Computed properties of AuCuGe4P4 (P2/c)

AuCuGe4P4 was built from AuAgC4N4 (P2/c) by replacing N by P, then replacing C by Ge, then replacing Ag by Cu.

How was it computed?
VASP relaxed the cell in r2SCAN, with PBE PAW potentials (P, Cu, Ge_d, Au), a 500 eV cutoff, Gaussian smearing of 0.1 eV. That geometry also served for the hybrid HSE06 (VASP). A copy was also relaxed with PBEsol (VASP).

Computing times, on virtual CPUs of a shared Intel Xeon server
Method | k-points | One run
r2SCAN (VASP) | 5×8×2 | not given
r2SCAN (GPAW) | 5×8×2 | 6.3 min on 8 CPUs
PBEsol (VASP) | 5×8×2 | not given
HSE06 (VASP) | 6×8×2 | not given
One run is the wall time to compute the 20-atom cell from scratch, at fixed geometry with those k-points, plus any analysis of its bands, orbitals and charges, which differs between methods. HSE06 (VASP) takes its exact exchange from every second k-point along each axis.

A machine-learned potential finds that this structure, once disturbed, distorts and gains at least 70 meV per atom. The formation energy's elemental references include orthorhombic P. HSE06 tends to make a metal's bands too wide and its moments too large, so a GGA is often nearer to measurement. The density of states is a broadened average over interpolated bands, and can be 20% or more from the value at the Fermi level itself.

What does the calculation predict?
Method | Formation energy (eV/atom) | Volume per atom (Å³) | Density of states within 0.4 eV of E_F (states/eV per atom)
r2SCAN | 0.170 | 18.67 | 0.30
HSE06 | n/a | n/a | 0.24
PBEsol | 0.101 | 18.05 | 0.30

It has no band gap in r2SCAN. It has none in HSE06 either. GAM in the program VASP disagrees on the volume per atom, giving 20.70 Å³.

What is known of its stability?
At 0 K, the machine-learned potential PET-OMAD-S finds it unstable, with imaginary vibration at the zone centre (down to 33i cm⁻¹). In r2SCAN it is unstable against its elements.

Where are the atoms?
{"space_group": "P2/c (No. 13)", "abc_angstrom": [6.529, 3.77, 16.419], "angles": [90, 112.49, 90], "sites": [["Ge", "4g", 0.0727, 0.4847, 0.438], ["Ge", "4g", 0.4806, 0.0247, 0.6083], ["P", "4g", 0.1517, 0.0121, 0.642], ["P", "4g", 0.2395, 0.2494, 0.2721], ["Cu", "2f", 0.5, 0.6012, 0.25], ["Au", "2b", 0.5, 0.5, 0]]}